Relaxed structures: Mo3Cr2N5

One point defect at a time was put into Mo3Cr2N5: N vacancy (next to 6 Cr); C interstitial. The perfect cell has 40 atoms. Its lattice was held, and the atoms relaxed.

Mo3Cr2N5 (P-6m2), relaxed in r2SCAN:
{"group": "P-6m2", "cell": {"a": 2.796, "c": 13.695}, "sites": [["Cr", "2g", 0, 0, 0.4078], ["Mo", "1a", 0, 0, 0], ["Mo", "2g", 0, 0, 0.2104], ["N", "1f", "2/3", "1/3", 0.5], ["N", "2i", "2/3", "1/3", 0.1067], ["N", "2i", "2/3", "1/3", 0.3143]]}

Mo3Cr2N5 (P-6m2), relaxed in PBEsol:
{"group": "P-6m2", "cell": {"a": 2.779, "c": 13.62}, "sites": [["Cr", "2g", 0, 0, 0.4075], ["Mo", "1a", 0, 0, 0], ["Mo", "2g", 0, 0, 0.2102], ["N", "1f", "2/3", "1/3", 0.5], ["N", "2i", "2/3", "1/3", 0.1064], ["N", "2i", "2/3", "1/3", 0.3143]]}

Mo3Cr2N5 (P-6m2), relaxed in r2SCAN+rVV10:
{"group": "P-6m2", "cell": {"a": 2.79, "c": 13.679}, "sites": [["Cr", "2g", 0, 0, 0.4078], ["Mo", "1a", 0, 0, 0], ["Mo", "2g", 0, 0, 0.2105], ["N", "1f", "2/3", "1/3", 0.5], ["N", "2i", "2/3", "1/3", 0.1067], ["N", "2i", "2/3", "1/3", 0.3145]]}

A neutral N vacancy (next to 6 Cr) in Mo3Cr2N5 (P-6m2), 40-atom cell, relaxed in r2SCAN:
{"group": "P-6m2", "cell": {"a": 5.591, "c": 13.695}, "sites": [["Cr", "2i", "2/3", "1/3", 0.4073], ["Cr", "6n", 0.1715, 0.3431, 0.4077], ["Mo", "1e", "2/3", "1/3", 0], ["Mo", "2i", "2/3", "1/3", 0.2101], ["Mo", "3j", 0.1666, 0.3332, 0], ["Mo", "6n", 0.1656, 0.3312, 0.2117], ["N", "2g", 0, 0, 0.108], ["N", "2g", 0, 0, 0.3271], ["N", "3k", 0.0038, 0.5019, 0.5], ["N", "6n", 0.0011, 0.5006, 0.1073], ["N", "6n", 0.5003, 0.0007, 0.3143]]}

A neutral N vacancy (next to 6 Cr) in Mo3Cr2N5 (P-6m2), 40-atom cell, relaxed in PBEsol:
{"group": "P-6m2", "cell": {"a": 5.559, "c": 13.62}, "sites": [["Cr", "2i", "2/3", "1/3", 0.4072], ["Cr", "6n", 0.1711, 0.3422, 0.4074], ["Mo", "1e", "2/3", "1/3", 0], ["Mo", "2i", "2/3", "1/3", 0.2101], ["Mo", "3j", 0.1667, 0.3334, 0], ["Mo", "6n", 0.1656, 0.3311, 0.2114], ["N", "2g", 0, 0, 0.1075], ["N", "2g", 0, 0, 0.3258], ["N", "3k", 0.0035, 0.5018, 0.5], ["N", "6n", 0.0011, 0.5005, 0.107], ["N", "6n", 0.5001, 0.0003, 0.3146]]}

A neutral N vacancy (next to 6 Cr) in Mo3Cr2N5 (P-6m2), 40-atom cell, relaxed in r2SCAN+rVV10:
{"group": "P-6m2", "cell": {"a": 5.579, "c": 13.679}, "sites": [["Cr", "2i", "2/3", "1/3", 0.4074], ["Cr", "6n", 0.1712, 0.3424, 0.4078], ["Mo", "1e", "2/3", "1/3", 0], ["Mo", "2i", "2/3", "1/3", 0.2101], ["Mo", "3j", 0.1666, 0.3332, 0], ["Mo", "6n", 0.1656, 0.3312, 0.2118], ["N", "2g", 0, 0, 0.108], ["N", "2g", 0, 0, 0.3268], ["N", "3k", 0.0037, 0.5018, 0.5], ["N", "6n", 0.0011, 0.5006, 0.1073], ["N", "6n", 0.5003, 0.0006, 0.3145]]}

A neutral C interstitial in Mo3Cr2N5 (P-6m2), 40-atom cell, relaxed in r2SCAN:
{"group": "P3m1", "cell": {"a": 5.591, "c": 13.695}, "sites": [["C", "1a", 0, 0, 0.945], ["Cr", "1c", "2/3", "1/3", 0.4106], ["Cr", "1c", "2/3", "1/3", 0.5913], ["Cr", "3d", 0.1664, 0.3328, 0.4104], ["Cr", "3d", 0.1669, 0.3338, 0.5901], ["Mo", "1c", "2/3", "1/3", 0.0046], ["Mo", "1c", "2/3", "1/3", 0.2175], ["Mo", "1c", "2/3", "1/3", 0.7904], ["Mo", "3d", 0.1674, 0.3349, 0.2177], ["Mo", "3d", 0.1738, 0.3476, 0.7809], ["Mo", "3d", 0.1779, 0.3558, 0.0139], ["N", "1a", 0, 0, 0.1226], ["N", "1a", 0, 0, 0.3182], ["N", "1a", 0, 0, 0.4977], ["N", "1a", 0, 0, 0.6757], ["N", "1a", 0, 0, 0.8513], ["N", "3d", 0.5001, 0.0002, 0.3191], ["N", "3d", 0.5002, 0.0005, 0.501], ["N", "3d", 0.5008, 0.0015, 0.8918], ["N", "3d", 0.5022, 0.0045, 0.6827], ["N", "3d", 0.5041, 0.0081, 0.1174]]}

A neutral C interstitial in Mo3Cr2N5 (P-6m2), 40-atom cell, relaxed in PBEsol:
{"group": "P3m1", "cell": {"a": 5.559, "c": 13.62}, "sites": [["C", "1a", 0, 0, 0.9445], ["Cr", "1c", "2/3", "1/3", 0.4102], ["Cr", "1c", "2/3", "1/3", 0.5918], ["Cr", "3d", 0.1665, 0.333, 0.4099], ["Cr", "3d", 0.167, 0.3339, 0.5903], ["Mo", "1c", "2/3", "1/3", 0.0048], ["Mo", "1c", "2/3", "1/3", 0.217], ["Mo", "1c", "2/3", "1/3", 0.7912], ["Mo", "3d", 0.1673, 0.3346, 0.2172], ["Mo", "3d", 0.1741, 0.3482, 0.7811], ["Mo", "3d", 0.177, 0.354, 0.0138], ["N", "1a", 0, 0, 0.1208], ["N", "1a", 0, 0, 0.318], ["N", "1a", 0, 0, 0.4982], ["N", "1a", 0, 0, 0.6762], ["N", "1a", 0, 0, 0.8506], ["N", "3d", 0.5001, 0.0001, 0.3189], ["N", "3d", 0.5002, 0.0004, 0.5009], ["N", "3d", 0.5004, 0.0007, 0.894], ["N", "3d", 0.5023, 0.0047, 0.6826], ["N", "3d", 0.504, 0.008, 0.1167]]}

A neutral C interstitial in Mo3Cr2N5 (P-6m2), 40-atom cell, relaxed in r2SCAN+rVV10:
{"group": "P3m1", "cell": {"a": 5.579, "c": 13.679}, "sites": [["C", "1a", 0, 0, 0.945], ["Cr", "1c", "2/3", "1/3", 0.4105], ["Cr", "1c", "2/3", "1/3", 0.5912], ["Cr", "3d", 0.1665, 0.333, 0.4104], ["Cr", "3d", 0.1669, 0.3339, 0.5901], ["Mo", "1c", "2/3", "1/3", 0.0044], ["Mo", "1c", "2/3", "1/3", 0.2175], ["Mo", "1c", "2/3", "1/3", 0.7903], ["Mo", "3d", 0.1674, 0.3349, 0.2177], ["Mo", "3d", 0.1739, 0.3477, 0.7809], ["Mo", "3d", 0.1778, 0.3556, 0.014], ["N", "1a", 0, 0, 0.1223], ["N", "1a", 0, 0, 0.3184], ["N", "1a", 0, 0, 0.498], ["N", "1a", 0, 0, 0.6759], ["N", "1a", 0, 0, 0.8513], ["N", "3d", 0.5001, 0.0002, 0.3192], ["N", "3d", 0.5002, 0.0005, 0.5009], ["N", "3d", 0.5007, 0.0014, 0.892], ["N", "3d", 0.5023, 0.0046, 0.6824], ["N", "3d", 0.5041, 0.0082, 0.1174]]}
